Computed properties of RbKTl2Cu4Te4 (C2/m)

This crystal was built from KTlAu2Te2 (P-3m1) by replacing 50% of the K by Rb in an ordered pattern, then replacing Au by Cu.

Method
PBEsol: plane-wave DFT (our DFT code), gave the structure
HSE06: hybrid DFT (VASP), at the PBEsol geometry
SevenNet-l3i5: machine-learned potential, relaxed for itself
r2SCAN: meta-GGA DFT (our DFT code), relaxed for itself

Computing times, on virtual CPUs of a shared AMD EPYC server
Method | k-points | One run
PBEsol (our DFT code) | 6×4×6 | 2.4 min on 1 CPU
r2SCAN (our DFT code) | 6×4×6 | 67 s on 2 CPUs
HSE06 (VASP) | 4×2×4 | not given
HISS (our DFT code) | 6×4×6 | 2.4 min on 12 CPUs
SevenNet-l3i5 | n/a | under 1 s on 1 CPU
One run is the wall time to compute the 12-atom cell from scratch, at fixed geometry with those k-points, plus any analysis of its bands, orbitals and charges, which differs between methods.

Spin-orbit coupling is left out of the properties listed below, though the crystal holds Te and Tl.

Structure
The crystal is monoclinic, C2/m (No. 12), with a = 21.345 Å, b = 4.385 Å, c = 7.586 Å, β = 110.7°. Its sites are Rb 2a (0, 0, 0); K 2d (0, 1/2, 1/2); Te 4i (0.3690, 0, 0.036), 4i (0.1266, 0, 0.462); Cu 4i (0.1371, 0, 0.804), 4i (0.6363, 0, 0.305); Tl 4i (0.2504, 0, 0.255).

Stability
At 0 K, PBEsol finds no imaginary vibration at the zone centre.

Properties
Property | PBEsol | HSE06 | SevenNet-l3i5 | r2SCAN
Band gap (eV) | 0.48 | 1.21 | n/a | 0.70
Formation energy (eV/atom) | −0.319 | n/a | −0.405 | −0.449
Volume per atom (Å³) | 27.67 | n/a | 29.62 | 28.88
Bulk modulus (GPa) | 36 | n/a | 28 | 35
Harmonic-mean hole mass (m_e) | 0.35 | n/a | n/a | 0.36
Shear modulus (GPa) | 18 | n/a | 12 | 19
Debye temperature from elasticity (K) | 185 | n/a | 154 | 187

In PBEsol the gap is direct; the valence edge is mainly Te p and Cu d. The hybrid HISS in our DFT code disagrees on the band gap, giving 1.52 eV.